Trigonal Zr4SiO10 from first principles

Zr4SiO10 was modelled from Zr4TiO10 (R-3m; itself made from ZrO2 by substitution) by replacing Ti by Si.

The geometry is from PBEsol (420 eV cutoff) under symmetry constraints. Single-point runs followed with r2SCAN. Values from the machine-learned potential SevenNet-l3i5 follow a separate relaxation.

Computing times, on virtual CPUs of a shared Intel Xeon (Granite Rapids) server
Method | k-points | One run
PBEsol | 8×8×8 | 2.2 min on 1 CPU
r2SCAN | 8×8×8 | 98 s on 1 CPU
SevenNet-l3i5 | n/a | 1.5 s on 1 CPU
One run is the wall time to compute the 15-atom cell from scratch, at fixed geometry with those k-points, plus any analysis of its bands, orbitals and charges, which differs between methods.

A machine-learned potential finds that this structure, once disturbed, distorts and gains at least 168 meV per atom. In r2SCAN, the valence edge lies off the points of symmetry and was only roughly located, which at times puts the hole mass 10% or more off.

The crystal is trigonal (R-3m). Its primitive cell in POSCAR format:
Zr4SiO10
1.0
1.7841 3.0902 0
-1.7841 3.0902 0
0 -2.0601 13.956
O Si Zr
10 1 4
Direct
0.2552 0.2552 0.7656
0.5524 0.5524 0.6571
0.8506 0.8506 0.5517
0.1494 0.1494 0.4483
0.4476 0.4476 0.3429
0.7448 0.7448 0.2344
0.0418 0.0418 0.1255
0.3443 0.3443 0.0329
0.6557 0.6557 0.9671
0.9582 0.9582 0.8745
0 0 0
0.6061 0.6061 0.8182
0.2016 0.2016 0.6047
0.7984 0.7984 0.3953
0.3939 0.3939 0.1818

At 0 K, SevenNet-l3i5 finds it unstable, with imaginary vibration at the zone centre (down to 426i cm⁻¹).

Property | Method and value
Band gap (eV) | PBEsol gives 2.48, r2SCAN gives 2.92
Formation energy (eV/atom) | PBEsol gives −3.103, SevenNet-l3i5 gives −2.923
Volume per atom (Å³) | PBEsol gives 10.26, SevenNet-l3i5 gives 10.74
Bulk modulus (GPa) | SevenNet-l3i5 gives 235
Harmonic-mean electron mass (m_e) | PBEsol gives 2.196, r2SCAN gives 2.340
Harmonic-mean hole mass (m_e) | r2SCAN gives 8.32

In PBEsol the gap is nearly direct; the valence edge is mainly O p; the conduction edge is mainly Zr d.